Relaxed structures: VO2

In VO2, every V atom was replaced by Ti, Ge or Nb. Each began in the structure of VO2, and the atoms and the lattice relaxed within its symmetry.

NbO2 (P42/mnm), held on the lattice of VO2, relaxed in PBE:
{"group": "P4_2/mnm", "cell": {"a": 4.584, "c": 2.838}, "sites": [["Nb", "2a", 0, 0, 0], ["O", "4f", 0.2087, 0.7913, 0.5]]}
